Crystal record: FeBi6O12 (R-3)

This crystal was built from RuBi6O12 (R-3) by replacing Ru by Fe.

Method
Structure relaxed by r2SCAN in the program VASP. Relaxed separately: PBEsol (VASP) and the machine-learned potential CHGNet 0.3.0.

Computing times, on virtual CPUs of a shared AMD EPYC server
Method | k-points | One run
r2SCAN (VASP) | 5×5×5 | not given
PBEsol (VASP) | 5×5×5 | not given
HSE06 (VASP) | 3×3×3 | not given
CHGNet 0.3.0 | n/a | under 1 s on 1 CPU
PBEsol+DMFT (w2dynamics) | 6×6×6 | 12 min on 8 CPUs
One run is the wall time to compute the 19-atom cell from scratch, at fixed geometry with those k-points, plus any analysis of its bands, orbitals and charges, which differs between methods. DMFT's k-points and times are for primitive cells, which can have fewer atoms, and one run covers its bands and all the iterations of its loop.

A machine-learned potential finds that this structure, once disturbed, distorts and gains at least 16 meV per atom. r2SCAN tends to overstate a metal's moments. The spins were started parallel, and another order may lie lower.

Properties
Property | Method and value
Formation energy (eV/atom) | r2SCAN gives −1.209, PBEsol gives −1.203
Spin moment per atom (μB) | r2SCAN gives 0.19, PBEsol gives 0.14
Volume per atom (Å³) | r2SCAN gives 14.47, PBEsol gives 14.16, CHGNet 0.3.0 gives 14.95
Bulk modulus (GPa) | CHGNet 0.3.0 gives 30

It has no band gap in r2SCAN, and the states at the Fermi level are mainly O p. Dynamical mean-field theory (PBEsol+DMFT in w2dynamics; U = 7.2 eV and J = 0.82 eV on Fe d; a static U of 8 eV on O p) describes the paramagnet at 600 K. Such results depend on U and J, and some true Mott insulators stay metals. The paramagnet is a metal whose carriers scatter off the localised d electrons of Fe, so no mass enhancement is given. It has unscreened d moments of up to 3.0 μB.

Stability
At 0 K, CHGNet 0.3.0 finds no imaginary vibration at the zone centre.

Structure
The crystal is trigonal (R-3). Its primitive cell in POSCAR format:
FeBi6O12
1.0
5.0546 2.9183 3.1067
-5.0546 2.9183 3.1067
0 -5.8365 3.1067
O Fe Bi
12 1 6
Direct
0.5676 0.8177 0.4403
0.4324 0.1823 0.5597
0.8177 0.4403 0.5676
0.1823 0.5597 0.4324
0.4403 0.5676 0.8177
0.5597 0.4324 0.1823
0.0717 0.2855 0.9787
0.9283 0.7145 0.0213
0.2855 0.9787 0.0717
0.7145 0.0213 0.9283
0.9787 0.0717 0.2855
0.0213 0.9283 0.7145
0 0 0
0.287 0.587 0.1388
0.713 0.413 0.8612
0.587 0.1388 0.287
0.413 0.8612 0.713
0.1388 0.287 0.587
0.8612 0.713 0.413